Computed properties of Cs2CeI6 (Fm-3m)

Cs2CeI6 was built from Cs2UBr6 (I4/mmm) by replacing Br by I, then replacing U by Ce.

How was it computed?
PBEsol: plane-wave DFT (our DFT code), gave the structure
HSE06: hybrid DFT (VASP), at the PBEsol geometry
PBEsol+SOC: plane-wave DFT (VASP), at the PBEsol geometry

Computing times, on virtual CPUs of a shared Intel Xeon server
Method | k-points | One run
PBEsol (our DFT code) | 5×5×5 | 1.7 min on 1 CPU
PBEsol+SOC (VASP) | 5×5×5 | not given
r2SCAN (VASP) | 5×5×5 | not given
MS-B86bl (VASP) | 5×5×5 | not given
HSE06 (VASP) | 6×6×6 | not given
One run is the wall time to compute the 9-atom cell from scratch, at fixed geometry with those k-points, plus any analysis of its bands, orbitals and charges, which differs between methods. HSE06 (VASP) takes its exact exchange from every second k-point along each axis.

The formation energy's elemental references include the I2 molecule.

Where are the atoms?
The crystal is cubic (Fm-3m). Its primitive cell in fractional coordinates:
a, b, c = 8.304, 8.304, 8.304 Å; α, β, γ = 60°, 60°, 60°
I 0.7456 0.2544 0.2544
I 0.2544 0.2544 0.7456
I 0.7456 0.7456 0.2544
I 0.2544 0.7456 0.2544
I 0.7456 0.2544 0.7456
I 0.2544 0.7456 0.7456
Cs 0.25 0.25 0.25
Cs 0.75 0.75 0.75
Ce 0 0 0

Ce has 6 I at 2.99 Å.

What does the calculation predict?
Band gap (eV): PBEsol gives 0.81, HSE06 gives 1.85, PBEsol+SOC gives 0.63
Formation energy (eV/atom): PBEsol gives −1.572
Volume per atom (Å³): PBEsol gives 44.98
Bulk modulus (GPa): PBEsol gives 11
Harmonic-mean hole mass (m_e): PBEsol+SOC gives 0.85
Shear modulus (GPa): PBEsol gives 5

In PBEsol the gap is direct; the valence edge is mainly I p; the conduction edge is mainly Ce f. MS-B86bl in the program VASP disagrees on the volume per atom, giving 57.36 Å³. The machine-learned potential PET-OMat-S disagrees on the volume per atom, giving 50.72 Å³.

What is known of its stability?
At 0 K, PBEsol finds a vibration that is very soft or unstable.